Relaxed structures: RbScZnBr6

In RbScZnBr6, a fraction x of the Br atoms was replaced by Cl. Every composition used one cell of 9 atoms with 6 of these sites, and the atoms and the lattice relaxed.

RbScZnBr6 (P312), relaxed in HSE06:
{"group": "P312", "cell": {"a": 6.871, "c": 7.766}, "sites": [["Br", "6l", 0.3354, 0.0398, 0.305], ["Rb", "1c", "1/3", "2/3", 0], ["Sc", "1b", 0, 0, 0.5], ["Zn", "1f", "2/3", "1/3", 0.5]]}

RbScZnBr6 (P312), relaxed in r2SCAN+rVV10:
{"group": "P312", "cell": {"a": 6.786, "c": 7.54}, "sites": [["Br", "6l", 0.3372, 0.0373, 0.2992], ["Rb", "1c", "1/3", "2/3", 0], ["Sc", "1b", 0, 0, 0.5], ["Zn", "1f", "2/3", "1/3", 0.5]]}

RbScZnBr4Cl2 (C2), relaxed in PBEsol:
{"group": "C2", "cell": {"a": 6.6, "b": 11.559, "c": 7.522, "beta": 92.41}, "sites": [["Br", "4c", 0.1188, 0.4983, 0.2965], ["Br", "4c", 0.1674, 0.8119, 0.294], ["Cl", "4c", 0.178, 0.1834, 0.3208], ["Rb", "2a", 0, 0.0227, 0], ["Sc", "2b", 0, 0.3266, 0.5], ["Zn", "2b", 0, 0.6635, 0.5]]}

RbScZnBr4Cl2 (C2), relaxed in r2SCAN:
{"group": "C2", "cell": {"a": 6.64, "b": 11.687, "c": 7.584, "beta": 92.69}, "sites": [["Br", "4c", 0.1203, 0.498, 0.2974], ["Br", "4c", 0.1667, 0.8119, 0.2928], ["Cl", "4c", 0.1776, 0.183, 0.3228], ["Rb", "2a", 0, 0.0236, 0], ["Sc", "2b", 0, 0.3273, 0.5], ["Zn", "2b", 0, 0.6635, 0.5]]}

RbScZnBr3Cl3 (P1), relaxed in PBEsol:
9
Lattice="6.5586 -0.0344 0.0151 -3.309 5.7229 -0.0273 0.017 -0.0257 7.4444" pbc="T T T"
Br 5.331 2.04 2.192
Br 2.033 3.659 2.21
Cl -0.938 5.686 2.395
Zn -0.059 3.795 3.711
Sc 3.209 1.868 3.752
Cl 1.163 2.15 5.102
Cl 4.486 3.482 5.123
Br 0.748 5.659 5.326
Rb 0.361 -0.023 7.349

RbScZnBr3Cl3 (P1), relaxed in r2SCAN:
9
Lattice="6.6056 -0.0178 0.0246 -3.318 5.7673 -0.0187 0.0278 -0.0082 7.5017" pbc="T T T"
Br 5.381 2.072 2.218
Br 2.056 3.702 2.231
Cl -0.932 5.744 2.447
Zn -0.047 3.839 3.748
Sc 3.248 1.901 3.79
Cl 1.175 2.183 5.14
Cl 4.52 3.548 5.16
Br 0.781 5.728 5.392
Rb -2.923 5.757 7.392

RbScZnBr3Cl3 (P1), relaxed in r2SCAN+rVV10:
9
Lattice="6.5542 -0.0083 0.0275 -3.284 5.7379 -0.0123 0.0313 0.0015 7.3241" pbc="T T T"
Br 5.347 2.07 2.124
Br 2.046 3.696 2.142
Cl -0.927 5.716 2.382
Sc 3.234 1.899 3.702
Zn -0.037 3.828 3.666
Cl 1.166 2.195 5.053
Cl 4.494 3.541 5.074
Br 0.781 5.713 5.328
Rb -2.881 5.735 7.213

RbScZnBrCl5 (P1), relaxed in PBEsol:
9
Lattice="6.3774 0.0141 0.2072 -3.1764 5.649 -0.0969 0.2326 0.0085 7.3455" pbc="T T T"
Br -0.683 5.635 2.1
Cl -0.947 2.08 2.291
Cl 2.213 3.578 2.38
Zn 0.151 3.776 3.68
Sc 3.345 1.909 3.811
Cl 0.88 5.641 5.114
Cl 1.29 2.17 5.167
Cl 4.511 3.54 5.265
Rb 6.408 0.028 7.472

RbScZnBrCl5 (P1), relaxed in r2SCAN:
9
Lattice="6.4154 0.0047 0.2258 -3.2035 5.7024 -0.1125 0.2531 -0.0002 7.4154" pbc="T T T"
Br -0.685 5.684 2.105
Cl -0.936 2.098 2.316
Cl 2.241 3.612 2.422
Zn 0.158 3.806 3.713
Sc 3.369 1.913 3.852
Cl 0.897 5.683 5.143
Cl 1.297 2.168 5.211
Cl 4.537 3.565 5.316
Rb 6.446 0.007 7.565

RbScZnCl6 (P312), relaxed in PBEsol:
{"group": "P312", "cell": {"a": 6.402, "c": 7.282}, "sites": [["Cl", "6l", 0.3366, 0.0411, 0.306], ["Rb", "1c", "1/3", "2/3", 0], ["Sc", "1b", 0, 0, 0.5], ["Zn", "1f", "2/3", "1/3", 0.5]]}

RbScZnCl6 (P312), relaxed in r2SCAN:
{"group": "P312", "cell": {"a": 6.444, "c": 7.366}, "sites": [["Cl", "6l", 0.3366, 0.0392, 0.3076], ["Rb", "1c", "1/3", "2/3", 0], ["Sc", "1b", 0, 0, 0.5], ["Zn", "1f", "2/3", "1/3", 0.5]]}

RbScZnCl6 (P312), relaxed in r2SCAN+rVV10:
{"group": "P312", "cell": {"a": 6.407, "c": 7.228}, "sites": [["Cl", "6l", 0.337, 0.0389, 0.3038], ["Rb", "1c", "1/3", "2/3", 0], ["Sc", "1b", 0, 0, 0.5], ["Zn", "1f", "2/3", "1/3", 0.5]]}
